Relaxed structures from a DFT study of interstitial B in Sb2Te3 (R-3m)

They can include metastable forms and reference structures, such as a clean host or a free molecule. Learned potentials proposed many of the starting structures, and made any amorphous part.

A periodic cell (38 Sb and 57 Te atoms), relaxed in r2SCAN+rVV10:
95
Lattice="-4.2864 9.8991 -10.3073 -15.0026 3.7122 0 -4.2864 12.3739 10.3073" pbc="T T T"
Te -4.288 9.9 -10.292
Sb -17.157 12.358 -8.333
Sb -12.862 12.355 -8.348
Sb -8.575 12.359 -8.327
Te -4.291 7.405 -6.652
Te -14.994 11.112 -6.664
Te -10.727 11.113 -6.656
Te -6.422 11.127 -6.655
Te -17.146 14.838 -6.658
Te -12.847 14.839 -6.648
Te -8.565 14.847 -6.645
Te -10.713 13.615 -3.651
Te -6.433 13.618 -3.655
Te -17.15 17.33 -3.663
Te -12.855 17.331 -3.656
Te -10.712 6.179 -3.629
Te -6.422 6.178 -3.624
Te -17.143 9.893 -3.644
Te -12.857 9.887 -3.641
Te -8.58 9.887 -3.643
Te -4.296 9.892 -3.645
Te -14.996 13.605 -3.648
Te -8.57 17.35 -3.649
Sb -12.839 4.961 -1.951
Sb -4.269 4.964 -1.971
Sb -14.977 8.669 -1.958
Sb -10.695 8.67 -1.964
Sb -17.137 12.387 -1.954
Sb -12.842 12.389 -1.955
Sb -8.564 12.388 -1.965
Sb -19.286 16.1 -1.977
Sb -14.991 16.09 -1.975
Sb -10.708 16.097 -1.963
Sb -17.138 19.809 -1.978
Sb -12.854 19.801 -1.961
Sb -8.557 19.812 -1.981
Sb -8.554 4.948 -1.927
Sb -6.416 8.671 -1.939
Sb -6.421 16.1 -1.95
Te -10.714 3.708 0.016
Te -6.421 3.711 0.019
Te -2.138 3.713 0.017
Te -12.852 7.426 0.013
Te -8.57 7.424 0.019
Te -4.282 7.422 0.002
Te -14.998 11.134 0.004
Te -10.714 11.138 0
Te -6.428 11.135 -0.009
Te -17.147 14.849 -0.015
Te -12.856 14.85 -0.024
Te -8.572 14.852 -0.015
Te -19.292 18.559 -0.021
Te -15.004 18.558 -0.013
Te -10.717 18.559 -0.004
Te -21.437 22.274 -0.004
Te -17.149 22.27 0.002
Te -12.857 22.272 0.007
Sb -15.013 6.176 1.942
Sb -4.302 9.886 1.946
Sb -15.029 13.61 1.948
Sb -6.443 13.601 1.946
Sb -12.877 17.317 1.946
Sb -10.727 6.166 1.977
Sb -6.445 6.173 1.98
Sb -17.155 9.882 1.972
Sb -12.877 9.89 1.967
Sb -8.592 9.886 1.96
Sb -10.736 13.597 1.955
Sb -17.166 17.312 1.956
Sb -8.596 17.311 1.959
Sb -19.313 21.02 1.95
Sb -15.024 21.012 1.964
Sb -10.721 21.026 1.963
Te -6.424 8.667 3.644
Te -17.143 12.393 3.639
Te -12.86 12.392 3.637
Te -8.572 12.383 3.635
Te -19.293 16.084 3.631
Te -15.011 16.088 3.633
Te -10.72 16.084 3.636
Te -6.435 16.072 3.635
Te -17.157 19.782 3.64
Te -12.872 19.773 3.639
Te -15.002 8.66 3.652
Te -10.713 8.664 3.65
Te -15.003 11.16 6.665
Te -10.711 11.154 6.661
Te -6.427 11.159 6.662
Te -17.142 14.867 6.663
Te -12.862 14.863 6.677
Te -8.569 14.854 6.672
Te -19.28 18.562 6.669
Sb -14.994 13.618 8.362
Sb -10.712 13.629 8.362
Sb -6.415 13.623 8.355

A periodic cell (1 B, 38 Sb and 57 Te atoms, charge -1), relaxed in r2SCAN+rVV10:
96
Lattice="-4.2864 9.8991 -10.3073 -15.0026 3.7122 0 -4.2864 12.3739 10.3073" pbc="T T T"
Sb -12.918 12.36 -8.979
Sb -8.635 12.26 -8.22
Sb -17.32 12.289 -8.099
Te -14.95 11.202 -6.838
Te -12.902 14.72 -6.8
Te -10.686 11.078 -6.593
Te -6.387 11.086 -6.622
Te -8.578 14.806 -6.648
Te -4.43 7.284 -6.495
Te -17.242 14.851 -6.514
Te -6.45 6.199 -3.707
Te -17.124 9.984 -3.73
Te -10.703 13.581 -3.679
Te -6.419 13.609 -3.65
Te -17.138 17.232 -3.686
Te -12.855 17.298 -3.677
Te -8.54 17.353 -3.671
Te -8.579 9.849 -3.63
Te -12.849 9.864 -3.641
Te -4.332 9.887 -3.619
Te -14.986 13.599 -3.649
Te -10.674 6.071 -3.539
Sb -4.291 5.033 -2.162
Sb -17.174 19.75 -2.106
Sb -6.476 8.588 -1.977
Sb -15.051 8.686 -1.954
Sb -8.556 12.346 -1.992
Sb -17.158 12.399 -1.979
Sb -12.852 12.355 -2.007
Sb -19.281 16.093 -1.956
Sb -10.674 16.087 -2.016
Sb -6.358 16.14 -2.03
Sb -12.824 19.775 -1.974
Sb -10.736 8.617 -1.9
Sb -14.956 16.101 -1.933
Sb -8.55 19.842 -1.929
Sb -8.616 4.613 -1.813
B -9.854 3.195 -0.456
Te -10.71 18.552 -0.063
Te -17.044 22.106 -0.051
Te -6.243 3.686 -0.032
Te -2.164 3.711 0
Te -8.637 7.28 0.03
Te -4.282 7.398 -0.018
Te -12.945 7.53 -0.025
Te -15.01 11.142 -0.007
Te -10.709 11.106 -0.022
Te -6.444 11.103 0.002
Te -12.84 14.833 -0.037
Te -8.561 14.847 -0.03
Te -17.152 14.853 -0.007
Te -14.994 18.548 -0.022
Te -19.278 18.557 -0.046
Te -12.832 22.221 0.006
Te -8.712 22.255 -0.026
Te -21.369 22.377 -0.004
Te -11.581 4.201 0.24
Sb -15.11 6.197 1.927
Sb -8.593 9.839 1.925
Sb -17.202 9.85 1.925
Sb -12.898 9.919 1.944
Sb -4.304 9.862 1.948
Sb -15.034 13.588 1.933
Sb -10.702 13.601 1.92
Sb -6.439 13.567 1.889
Sb -17.172 17.33 1.938
Sb -12.919 17.294 1.885
Sb -8.57 17.28 1.916
Sb -19.307 21.065 1.933
Sb -6.48 6.139 1.962
Sb -10.743 20.963 2.013
Sb -15.001 21.051 2.08
Sb -10.778 6.273 2.269
Te -15.028 8.642 3.615
Te -6.431 8.623 3.628
Te -8.548 12.334 3.583
Te -17.14 12.369 3.628
Te -12.871 12.422 3.617
Te -19.292 16.082 3.617
Te -15.009 16.087 3.598
Te -10.691 16.059 3.574
Te -6.45 16.094 3.576
Te -12.858 19.713 3.673
Te -17.164 19.8 3.67
Te -10.723 8.842 3.768
Te -19.553 18.714 6.48
Te -14.977 11.091 6.598
Te -10.681 11.133 6.618
Te -6.417 11.139 6.645
Te -12.728 14.782 6.58
Te -8.593 14.837 6.592
Te -17.039 14.903 6.739
Sb -17.347 17.475 8.12
Sb -10.578 13.555 8.336
Sb -6.43 13.62 8.33
Sb -14.785 13.843 8.428

A periodic cell (1 B, 38 Sb and 57 Te atoms, atomic moments summing to 0.6 μB), relaxed in r2SCAN+rVV10:
96
Lattice="-4.2864 9.8991 -10.3073 -15.0026 3.7122 0 -4.2864 12.3739 10.3073" pbc="T T T"
Te -4.318 9.892 -10.291
Sb -12.872 12.382 -8.393
Sb -8.598 12.359 -8.355
Sb -17.151 12.384 -8.311
Te -4.306 7.41 -6.664
Te -15.014 11.127 -6.665
Te -10.75 11.146 -6.657
Te -6.454 11.136 -6.66
Te -8.575 14.813 -6.652
Te -17.169 14.858 -6.675
Te -12.905 14.839 -6.627
Te -17.138 17.38 -3.779
Te -6.473 6.175 -3.674
Te -17.145 9.884 -3.695
Te -8.637 9.902 -3.711
Te -4.307 9.915 -3.727
Te -15.034 13.603 -3.695
Te -6.444 13.648 -3.69
Te -10.812 13.661 -3.695
Te -12.908 17.354 -3.726
Te -10.729 6.182 -3.625
Te -12.862 9.883 -3.641
Te -8.482 17.295 -3.597
Sb -4.262 4.956 -2.059
Sb -6.433 8.702 -2.054
Sb -8.608 12.418 -2.08
Sb -19.229 16.128 -2.107
Sb -15.014 16.059 -2.06
Sb -12.837 4.982 -1.961
Sb -14.966 8.684 -1.966
Sb -17.099 12.39 -2.025
Sb -10.735 16.118 -2.007
Sb -17.177 19.845 -2.048
Sb -12.831 19.835 -2.026
Sb -10.68 8.674 -1.931
Sb -12.781 12.33 -1.896
Sb -6.374 16.104 -1.933
Sb -8.512 19.805 -1.89
Sb -8.559 5.081 -1.839
Te -6.452 11.262 -0.221
Te -17.049 14.919 -0.156
Te -4.363 7.371 -0.069
Te -10.738 3.737 0.007
Te -2.182 3.712 -0.02
Te -12.874 7.427 -0.003
Te -8.559 7.487 0.001
Te -15.043 11.128 -0.044
Te -10.707 11.131 -0.045
Te -12.902 14.872 -0.047
Te -8.622 14.864 -0.044
Te -19.268 18.543 0.019
Te -10.761 18.561 0.009
Te -12.901 22.248 0.027
Te -21.437 22.265 0.017
Te -17.155 22.26 0.014
Te -6.446 3.796 0.073
Te -15.057 18.538 0.072
Sb -4.225 9.862 1.505
Sb -17.179 9.912 1.914
Sb -15.021 13.6 1.944
Sb -10.77 13.615 1.872
Sb -6.45 13.716 1.923
Sb -8.597 17.341 1.917
Sb -17.03 17.395 1.85
Sb -15.026 6.194 1.97
Sb -10.725 6.316 2.014
Sb -12.828 9.876 2.008
Sb -12.851 17.299 2.004
Sb -19.282 21.022 1.975
Sb -10.74 21.033 1.97
Sb -14.996 21.058 2.004
Sb -7.938 10.155 2.119
Sb -6.463 6.214 2.168
B -5.858 10.134 3.051
Te -17.305 12.422 3.488
Te -15.071 8.695 3.609
Te -12.895 12.374 3.622
Te -8.632 12.518 3.613
Te -10.719 16.049 3.625
Te -15.014 16.053 3.637
Te -6.442 16.087 3.641
Te -10.8 8.68 3.69
Te -4.693 12.005 3.675
Te -17.16 19.762 3.658
Te -12.878 19.776 3.681
Te -6.38 8.415 4.33
Te -6.463 11.14 6.707
Te -15.028 11.172 6.658
Te -10.75 11.203 6.67
Te -17.167 14.849 6.687
Te -8.604 14.833 6.678
Te -12.875 14.889 6.702
Te -19.322 18.532 6.669
Sb -14.955 13.715 8.371
Sb -10.748 13.688 8.391
Sb -6.399 13.662 8.41

A periodic cell (1 B, 38 Sb and 57 Te atoms, charge +2, atomic moments summing to 0.6 μB), relaxed in r2SCAN+rVV10:
96
Lattice="-4.2864 9.8991 -10.3073 -15.0026 3.7122 0 -4.2864 12.3739 10.3073" pbc="T T T"
Sb -12.897 12.345 -8.358
Sb -8.628 12.345 -8.408
Sb -17.189 12.367 -8.382
Te -4.301 7.408 -6.676
Te -10.704 11.139 -6.675
Te -15.063 11.157 -6.691
Te -6.396 11.181 -6.706
Te -17.167 14.85 -6.659
Te -8.635 14.879 -6.719
Te -12.865 14.825 -6.626
Te -13.166 10.064 -3.845
Te -8.32 10.084 -3.836
Te -6.445 6.18 -3.661
Te -10.725 13.632 -3.656
Te -12.872 17.328 -3.658
Te -17.177 9.888 -3.639
Te -4.254 9.895 -3.628
Te -15.025 13.642 -3.618
Te -6.432 13.667 -3.627
Te -17.154 17.335 -3.642
Te -8.581 17.329 -3.65
Sb -10.75 8.65 -3.083
Sb -12.884 4.886 -1.975
Sb -8.577 4.915 -1.995
Sb -4.311 4.948 -1.971
Sb -15.06 8.662 -1.981
Sb -6.391 8.693 -1.983
Sb -12.88 12.412 -1.981
Sb -8.53 12.433 -1.969
Sb -14.994 16.119 -1.96
Sb -10.713 16.085 -1.978
Sb -17.141 19.816 -1.977
Sb -12.854 19.802 -1.986
Sb -8.597 19.797 -1.972
Sb -17.141 12.37 -1.93
Sb -19.269 16.107 -1.945
Sb -6.427 16.118 -1.945
B -10.745 8.651 -0.788
Te -8.829 7.573 -0.157
Te -12.636 7.543 -0.102
Te -10.718 10.848 -0.146
Te -10.727 3.714 0.011
Te -6.467 3.723 -0.004
Te -2.149 3.718 -0.035
Te -4.321 7.427 -0.012
Te -14.995 11.102 -0.01
Te -6.447 11.137 -0.009
Te -17.161 14.844 -0.004
Te -12.861 14.83 -0.012
Te -8.595 14.844 -0.002
Te -19.301 18.564 0.006
Te -15.017 18.575 0.01
Te -10.738 18.56 0.009
Te -21.455 22.28 0.02
Te -17.153 22.267 0.014
Te -12.857 22.266 0.002
Sb -17.168 9.919 1.909
Sb -4.304 9.906 1.943
Sb -15.037 13.58 1.918
Sb -6.434 13.611 1.947
Sb -12.91 17.315 1.926
Sb -10.734 20.984 1.938
Sb -10.734 6.147 2.045
Sb -15.036 6.179 1.971
Sb -6.457 6.175 2.033
Sb -12.893 9.904 2.042
Sb -8.567 9.906 2.035
Sb -10.737 13.611 2.023
Sb -17.17 17.31 1.962
Sb -8.573 17.312 1.951
Sb -19.316 21.025 1.97
Sb -15.023 21.02 1.962
Te -15.033 8.675 3.636
Te -17.167 12.367 3.616
Te -15.019 16.018 3.598
Te -10.739 16.017 3.616
Te -19.302 16.082 3.641
Te -6.439 16.077 3.646
Te -12.855 19.785 3.637
Te -10.721 8.656 3.691
Te -6.433 8.673 3.669
Te -12.89 12.376 3.664
Te -8.572 12.366 3.667
Te -17.149 19.797 3.656
Te -15.039 18.213 6.465
Te -6.446 11.136 6.64
Te -8.596 14.847 6.648
Te -19.303 18.544 6.644
Te -15.022 11.144 6.676
Te -10.728 11.14 6.654
Te -17.169 14.817 6.67
Te -12.852 14.815 6.681
Sb -6.433 13.626 8.318
Sb -14.994 13.607 8.374
Sb -10.692 13.604 8.355
Te -4.309 12.385 10.284

A periodic cell (1 B, 20 Sb and 30 Te atoms, charge +3), relaxed in HSE06:
51
Lattice="10.7161 -3.7122 0 -4.2864 2.4748 -10.3073 0 14.8487 0" pbc="T T T"
Te 0.017 2.467 -10.297
Te 4.297 2.492 -10.273
Te -2.139 6.18 -10.262
Te 2.15 6.186 -10.294
Te 6.424 6.177 -10.298
Te 2.139 13.619 -10.213
Sb 2.316 1.425 -8.475
Sb 4.103 12.517 -8.514
Sb -2.134 8.399 -8.45
Sb 6.384 8.671 -8.438
Sb -2.165 16.141 -8.446
Sb 6.464 1.155 -8.27
Sb 0.055 4.913 -8.316
Sb 2.12 8.628 -8.337
Sb -0.004 12.255 -8.317
Sb 4.336 5.035 -8.247
Te 4.264 0.035 -6.686
Te -2.129 3.686 -6.661
Te 6.45 3.698 -6.653
Te -0.024 7.398 -6.664
Te 2.102 11.147 -6.692
Te 2.176 3.742 -6.632
Te 4.273 7.493 -6.641
Te 6.662 11 -6.578
Te -0.302 14.678 -6.582
Te -2.208 11.427 -6.514
B -2.194 13.633 -5.862
Te 6.468 -1.176 -3.658
Te 4.306 2.468 -3.665
Te 8.584 2.474 -3.658
Te 6.443 6.139 -3.675
Te 2.182 6.157 -3.694
Te 0.015 9.836 -3.655
Te 4.267 9.881 -3.693
Te 2.2 13.587 -3.687
Te 0.01 2.51 -3.609
Te 8.572 9.909 -3.598
Sb 4.255 12.415 -2.071
Sb 8.556 -2.321 -1.972
Sb 2.141 1.192 -2.048
Sb 6.417 1.297 -1.966
Sb 4.33 4.941 -1.963
Sb 0.049 5.073 -2.049
Sb 6.3 8.559 -2.03
Sb 2.127 8.657 -2.004
Sb 8.578 4.944 -1.936
Sb 0.095 12.225 -1.878
Te 2.147 11.14 -0.071
Te 0.004 -0.002 -0.008
Te 4.3 7.421 -0.03
Te 8.576 7.436 -0.019

A periodic cell (1 B, 20 Sb and 30 Te atoms, charge +2, net moment 1 μB), relaxed in HSE06:
51
Lattice="10.7161 -3.7122 0 -4.2864 2.4748 -10.3073 0 14.8487 0" pbc="T T T"
Te 6.444 -1.235 -10.259
Te -0.05 9.91 -10.267
Te 0.046 2.486 -10.237
Te 4.297 2.472 -10.21
Te -2.118 6.203 -10.244
Te -2.158 13.587 -10.225
Te 2.144 13.617 -10.229
Sb 6.43 1.231 -8.371
Sb 2.156 1.213 -8.307
Sb -0.002 12.396 -8.307
Sb -2.11 16.053 -8.322
Sb 0.008 4.857 -8.213
Sb 4.267 4.913 -8.195
Sb -2.149 8.652 -8.195
Sb 2.127 8.693 -8.24
Sb 6.44 8.676 -8.207
Sb 4.311 12.382 -8.194
Te -2.115 3.69 -6.661
Te 4.303 -0.036 -6.643
Te 2.123 3.697 -6.564
Te 6.393 3.706 -6.587
Te -0.061 7.465 -6.621
Te 4.2 7.452 -6.568
Te -2.174 11.163 -6.595
Te 2.135 11.167 -6.6
Te 6.45 11.164 -6.595
Te -0.002 14.857 -6.638
Te 8.652 2.109 -3.776
Te 6.191 6.373 -3.754
Te 0.217 10.031 -3.742
Te 6.431 -1.271 -3.553
Te 0.049 2.435 -3.557
Te 4.325 2.456 -3.569
Te 2.136 6.163 -3.58
Te 8.572 9.912 -3.551
Te 2.174 13.627 -3.555
Te 4.284 9.917 -3.545
Sb 8.557 4.923 -2.968
Sb 6.439 1.2 -1.956
Sb 8.583 -2.483 -1.872
Sb 2.172 1.252 -1.884
Sb 0.023 4.867 -1.912
Sb 4.25 4.998 -1.921
Sb 2.151 8.673 -1.867
Sb 6.372 8.702 -1.889
Sb 0.013 12.436 -1.934
Sb 4.277 12.387 -1.879
B 8.575 4.947 -0.685
Te 6.664 3.864 -0.058
Te 8.569 7.159 -0.077
Te 10.467 3.854 -0.035

A periodic cell (1 B, 20 Sb and 30 Te atoms, charge +1), relaxed in HSE06:
51
Lattice="10.7161 -3.7122 0 -4.2864 2.4748 -10.3073 0 14.8487 0" pbc="T T T"
Te 4.577 2.313 -10.175
Te -2.383 6.006 -10.154
Te 6.435 -0.962 -10.145
B 6.441 1.228 -9.412
Sb 2.183 1.199 -8.444
Sb 0.062 4.842 -8.367
Sb 4.285 5.035 -8.403
Sb 2.094 8.621 -8.406
Sb 6.427 8.666 -8.426
Sb 0.025 12.333 -8.383
Sb 4.272 12.307 -8.366
Sb -2.048 16.012 -8.444
Sb -2.164 8.684 -8.35
Sb 6.496 1.255 -7.087
Te 6.445 11.121 -6.76
Te 0.026 14.786 -6.772
Te 2.211 3.715 -6.719
Te -0.055 7.409 -6.724
Te 4.221 7.483 -6.749
Te 2.115 11.078 -6.731
Te -2.124 11.168 -6.741
Te 4.03 -0.191 -6.601
Te -1.776 3.382 -6.609
Te 6.335 4.206 -6.582
Te 6.491 -1.273 -3.691
Te 0.124 2.43 -3.688
Te 4.352 2.416 -3.659
Te 8.633 2.448 -3.715
Te 2.171 6.163 -3.741
Te 4.313 9.864 -3.675
Te 8.58 9.874 -3.677
Te 2.148 13.586 -3.662
Te 6.411 6.204 -3.624
Te -0.013 9.935 -3.649
Sb 6.458 1.244 -2.106
Sb 0.046 4.96 -2.088
Sb 4.294 5.034 -2.055
Sb -0.005 12.352 -2.077
Sb 8.581 -2.51 -2.041
Sb 2.174 1.212 -1.998
Sb 2.146 8.66 -2.002
Sb 6.41 8.664 -1.967
Sb 4.303 12.332 -2.007
Sb 8.575 4.95 -1.912
Te 4.36 -0.031 -0.05
Te 6.392 3.696 -0.092
Te 0.01 7.415 -0.094
Te 4.246 7.407 -0.09
Te 2.166 11.066 -0.104
Te 6.461 11.154 -0.083
Te 8.565 7.381 -0.038

A periodic cell (1 B, 20 Sb and 30 Te atoms, net moment 1 μB), relaxed in HSE06:
51
Lattice="10.7161 -3.7122 0 -4.2864 2.4748 -10.3073 0 14.8487 0" pbc="T T T"
Te 2.154 6.18 -10.286
Te 6.433 6.225 -10.268
Te -0.057 9.819 -10.298
Te 4.228 2.457 -10.243
Te -2.194 6.248 -10.201
Sb 0.099 12.223 -8.712
Sb 2.232 1.34 -8.48
Sb 6.428 1.256 -8.357
Sb 4.196 12.41 -8.434
Sb -2.168 16.192 -8.381
Sb 0.04 4.927 -8.347
Sb 2.222 8.615 -8.275
Sb 7.034 8.999 -8.293
Sb 4.323 5.127 -8.23
Sb -2.141 8.635 -8.096
B -1.649 12.643 -7.301
Te 4.227 0.011 -6.723
Te -2.159 3.716 -6.682
Te 2.107 3.673 -6.684
Te 2.023 11.188 -6.745
Te 6.32 11.319 -6.737
Te 6.38 3.722 -6.568
Te 0.001 7.374 -6.612
Te 4.205 7.483 -6.555
Te -0.552 14.522 -6.617
Te -2.123 10.947 -5.987
Te 6.458 -1.137 -3.741
Te 4.29 2.493 -3.653
Te 0.037 9.821 -3.677
Te 4.244 9.902 -3.741
Te 8.475 9.869 -3.651
Te 2.094 13.708 -3.706
Te 8.604 2.474 -3.596
Te 0.037 2.576 -3.618
Te 2.132 6.141 -3.638
Te 6.381 6.095 -3.627
Sb 4.302 12.445 -2.185
Sb -0.02 12.398 -2.059
Sb 8.577 -2.462 -1.995
Sb 2.062 1.315 -1.989
Sb 6.417 1.275 -1.979
Sb 4.275 4.918 -1.997
Sb 2.174 8.732 -2.026
Sb 8.605 4.931 -1.901
Sb 6.461 8.583 -1.915
Sb 0.062 5.111 -1.85
Te 6.457 11.25 -0.198
Te 2.175 11.282 -0.23
Te 10.645 -3.661 -0.081
Te 8.542 7.455 -0.053
Te 4.263 0.006 -0.02

A periodic cell (1 B, 20 Sb and 30 Te atoms, charge -1), relaxed in HSE06:
51
Lattice="10.7161 -3.7122 0 -4.2864 2.4748 -10.3073 0 14.8487 0" pbc="T T T"
Te 0.051 2.439 -10.303
Te 4.296 2.422 -10.27
Te 6.335 6.167 -10.303
Te -2.102 6.269 -10.272
Te 2.139 13.529 -10.26
Te -2.195 13.755 -10.261
Te -0.744 10.452 -9.978
Sb 2.111 8.567 -9.075
Sb 2.181 1.184 -8.38
Sb 6.401 1.254 -8.372
Sb 0.012 4.949 -8.268
Sb 4.303 4.957 -8.273
Sb 4.276 12.34 -8.346
Sb -2.125 16.133 -8.325
Sb 6.389 8.635 -8.178
Sb -2.251 8.627 -8.146
Sb 0.019 12.579 -7.968
Te 0.059 7.522 -6.83
Te 2.145 11.032 -6.821
Te 4.308 -0.071 -6.668
Te 4.298 7.403 -6.676
Te 2.133 3.738 -6.639
Te -2.146 3.771 -6.635
Te 6.41 11.146 -6.607
Te 6.328 3.628 -6.519
Te -2.103 11.24 -6.405
Te 0.033 15.122 -6.446
Te 4.337 2.21 -3.815
Te 6.428 6.004 -3.808
Te -0.14 9.95 -3.846
Te 6.498 -1.439 -3.694
Te 8.655 2.378 -3.741
Te 8.652 9.932 -3.731
Te 0.088 2.495 -3.635
Te 2.23 13.576 -3.628
Te 2.201 6.283 -3.462
Te 4.306 9.718 -3.484
Sb 6.386 1.083 -2.202
Sb 8.609 4.844 -2.102
Sb -0.028 12.435 -2.102
Sb 8.6 -2.571 -1.995
Sb 2.197 1.25 -2.017
Sb 1.934 8.824 -2.01
Sb 0.027 4.955 -1.869
Sb 4.425 5.126 -1.88
Sb 6.344 8.24 -1.884
Sb 4.225 12.297 -1.834
B 5.122 6.845 -0.529
Te 6.528 3.482 -0.105
Te 0.072 -0.015 -0.008
Te 8.764 7.362 -0.03

A periodic cell (1 B, 20 Sb and 30 Te atoms, charge +3), relaxed in DD-RSH-CAM:
51
Lattice="10.7161 -3.7122 0 -4.2864 2.4748 -10.3073 0 14.8487 0" pbc="T T T"
Te 0.015 2.472 -10.301
Te 4.308 2.509 -10.276
Te -2.142 6.164 -10.27
Te 2.144 6.181 -10.289
Te 6.427 6.174 -10.297
Te 2.132 13.625 -10.224
Sb 2.29 1.401 -8.462
Sb 4.119 12.5 -8.5
Sb -2.14 8.426 -8.437
Sb 6.383 8.659 -8.438
Sb -2.162 16.145 -8.447
Sb 6.456 1.171 -8.268
Sb 0.048 4.921 -8.304
Sb 2.128 8.624 -8.327
Sb 0.008 12.26 -8.324
Sb 4.329 5.032 -8.24
Te 4.253 0.026 -6.663
Te 2.115 11.139 -6.672
Te -2.138 3.686 -6.649
Te 2.17 3.73 -6.606
Te 6.444 3.7 -6.625
Te -0.031 7.412 -6.637
Te 4.274 7.498 -6.61
Te 6.643 11.011 -6.58
Te -0.289 14.699 -6.579
Te -2.207 11.405 -6.507
B -2.196 13.634 -5.865
Te 6.471 -1.168 -3.669
Te 4.313 2.463 -3.689
Te 8.585 2.474 -3.675
Te 6.453 6.142 -3.693
Te 2.195 6.153 -3.717
Te 0.008 9.833 -3.678
Te 4.273 9.88 -3.716
Te 2.192 13.582 -3.706
Te 0.009 2.515 -3.621
Te 8.583 9.908 -3.585
Sb 2.142 1.201 -2.057
Sb 4.254 12.409 -2.073
Sb 8.554 -2.317 -1.96
Sb 6.424 1.299 -1.97
Sb 4.325 4.933 -1.981
Sb 0.05 5.06 -2.048
Sb 6.303 8.571 -2.031
Sb 2.127 8.651 -2.018
Sb 8.575 4.941 -1.95
Sb 0.105 12.237 -1.899
Te 2.162 11.131 -0.068
Te 0.006 0.004 -0.015
Te 4.293 7.415 -0.022
Te 8.571 7.434 -0.01

A periodic cell (1 B, 20 Sb and 30 Te atoms, charge +2, net moment 1 μB), relaxed in DD-RSH-CAM:
51
Lattice="10.7161 -3.7122 0 -4.2864 2.4748 -10.3073 0 14.8487 0" pbc="T T T"
Te 6.443 -1.238 -10.259
Te -0.051 9.908 -10.266
Te 0.045 2.488 -10.239
Te 4.295 2.475 -10.211
Te -2.116 6.205 -10.245
Te -2.158 13.587 -10.226
Te 2.147 13.615 -10.229
Sb 6.43 1.23 -8.361
Sb 2.159 1.217 -8.298
Sb -0.004 12.396 -8.3
Sb -2.112 16.052 -8.318
Sb 0.01 4.862 -8.206
Sb 4.266 4.913 -8.188
Sb -2.15 8.655 -8.189
Sb 2.121 8.695 -8.234
Sb 6.439 8.68 -8.199
Sb 4.314 12.386 -8.189
Te 4.301 -0.025 -6.611
Te -2.125 3.681 -6.633
Te 6.39 3.704 -6.558
Te -0.057 7.462 -6.593
Te -2.176 11.168 -6.569
Te 2.132 11.172 -6.572
Te 6.448 11.163 -6.564
Te -0.001 14.86 -6.611
Te 2.123 3.696 -6.534
Te 4.195 7.454 -6.539
Te 8.659 2.102 -3.814
Te 6.188 6.375 -3.787
Te 0.224 10.029 -3.775
Te 6.433 -1.275 -3.585
Te 0.049 2.432 -3.586
Te 4.326 2.456 -3.598
Te 2.135 6.165 -3.611
Te 4.287 9.918 -3.574
Te 8.571 9.911 -3.579
Te 2.177 13.626 -3.584
Sb 8.555 4.92 -2.972
Sb 6.444 1.2 -1.964
Sb 8.583 -2.482 -1.879
Sb 2.173 1.251 -1.89
Sb 0.022 4.868 -1.918
Sb 4.252 4.996 -1.929
Sb 2.151 8.673 -1.875
Sb 6.374 8.699 -1.894
Sb 0.014 12.432 -1.94
Sb 4.278 12.387 -1.883
B 8.576 4.946 -0.677
Te 6.657 3.861 -0.054
Te 8.57 7.165 -0.075
Te 10.473 3.851 -0.029

A periodic cell (1 B, 20 Sb and 30 Te atoms, charge +1), relaxed in DD-RSH-CAM:
51
Lattice="10.7161 -3.7122 0 -4.2864 2.4748 -10.3073 0 14.8487 0" pbc="T T T"
Te 4.57 2.317 -10.18
Te -2.376 6.009 -10.158
Te 6.435 -0.967 -10.146
B 6.44 1.231 -9.421
Sb 2.18 1.2 -8.438
Sb 0.062 4.848 -8.359
Sb 4.281 5.034 -8.4
Sb 2.093 8.623 -8.4
Sb 6.427 8.664 -8.42
Sb 0.025 12.333 -8.379
Sb 4.27 12.308 -8.36
Sb -2.053 16.01 -8.443
Sb -2.165 8.683 -8.346
Sb 6.498 1.258 -7.084
Te 2.212 3.712 -6.687
Te -0.058 7.411 -6.692
Te 4.221 7.483 -6.72
Te 2.112 11.078 -6.699
Te 6.445 11.12 -6.73
Te -2.126 11.168 -6.71
Te 0.022 14.787 -6.744
Te 4.022 -0.187 -6.567
Te -1.778 3.382 -6.579
Te 6.329 4.207 -6.549
Te 2.173 6.165 -3.771
Te 6.493 -1.277 -3.718
Te 0.13 2.429 -3.714
Te 4.349 2.422 -3.687
Te 8.637 2.451 -3.743
Te -0.012 9.923 -3.681
Te 4.313 9.861 -3.702
Te 8.581 9.876 -3.708
Te 2.153 13.585 -3.691
Te 6.422 6.212 -3.648
Sb 6.46 1.241 -2.112
Sb 0.048 4.959 -2.093
Sb 4.291 5.029 -2.063
Sb -0.006 12.349 -2.083
Sb 8.583 -2.512 -2.048
Sb 2.182 1.21 -2.002
Sb 2.144 8.656 -2.013
Sb 6.415 8.666 -1.97
Sb 4.304 12.332 -2.014
Sb 8.576 4.95 -1.923
Te 4.363 -0.029 -0.051
Te 6.39 3.692 -0.09
Te 0.011 7.412 -0.092
Te 4.246 7.406 -0.085
Te 2.164 11.07 -0.103
Te 6.46 11.152 -0.082
Te 8.567 7.386 -0.036
